Relaxed structures: Mg4La3

Films of Mg4La3 were cut with (001) or (101) faces. Each has the bulk's composition, and bare surfaces. The in-plane lattice was held at the bulk's, and all atoms relaxed.

Mg4La3 (I4/mmm), relaxed in PBEsol (VASP):
{"group": "I4/mmm", "cell": {"a": 3.395, "c": 33.987}, "sites": [["La", "2a", 0, 0, 0], ["La", "4e", 0, 0, 0.2927], ["Mg", "4e", 0, 0, 0.1334], ["Mg", "4e", 0, 0, 0.4263]]}

The (001) surface of Mg4La3 (I4/mmm), 16.5 Å film, relaxed in r2SCAN (VASP):
7
Lattice="3.4782 0 0 0 3.4782 0 0 0 26.7158" pbc="T T F"
La 0 0 6.511
Mg 1.739 1.739 8.925
Mg 0 0 10.842
La 1.739 1.739 13.358
Mg 0 0 15.874
Mg 1.739 1.739 17.79
La 0 0 20.205

The (001) surface of Mg4La3 (I4/mmm), 16.5 Å film, relaxed in PBEsol (VASP):
7
Lattice="3.3946 0 0 0 3.3946 0 0 0 26.7158" pbc="T T F"
La 0 0 6.452
Mg 1.697 1.697 8.86
Mg 0 0 10.855
La 1.697 1.697 13.358
Mg 0 0 15.861
Mg 1.697 1.697 17.856
La 0 0 20.264

The (101) surface of Mg4La3 (I4/mmm), 10.3 Å film, relaxed in r2SCAN (VASP):
21
Lattice="3.4782 0 0 -1.7391 17.0274 0 0 0 22.7908" pbc="T T F"
Mg 1.739 2.482 6.728
La 1.739 6.411 7.029
Mg 1.739 12.336 7.587
La 1.739 16.678 7.845
Mg 0 4.031 8.688
La 0 9.486 8.754
Mg 0 14.015 9.475
Mg 1.739 1.87 9.977
La 1.739 6.49 10.327
Mg 1.739 11.81 10.884
La 1.739 16.292 11.395
Mg 0 3.747 11.907
La 0 9.067 12.464
Mg 0 13.687 12.814
Mg 1.739 1.542 13.316
La 1.739 6.071 14.037
Mg 1.739 11.526 14.103
La 1.739 15.906 14.946
Mg 0 3.221 15.204
La 0 9.146 15.762
Mg 0 13.076 16.063

The (101) surface of Mg4La3 (I4/mmm), 10.3 Å film, relaxed in PBEsol (VASP):
21
Lattice="3.3946 0 0 -1.6973 17.0781 0 0 0 22.7908" pbc="T T F"
Mg 1.697 2.523 6.795
La 1.697 6.526 7.16
Mg 1.697 12.217 7.609
La 1.697 16.806 7.954
Mg 0 4.104 8.762
La 0 9.392 8.78
Mg 0 14.085 9.44
Mg 1.697 1.896 10.061
La 1.697 6.532 10.38
Mg 1.697 11.758 10.817
La 1.697 16.341 11.395
Mg 0 3.846 11.974
La 0 9.071 12.41
Mg 0 13.708 12.729
Mg 1.697 1.519 13.351
La 1.697 6.212 14.011
Mg 1.697 11.5 14.028
La 1.697 15.876 14.837
Mg 0 3.387 15.181
La 0 9.077 15.631
Mg 0 13.08 15.996
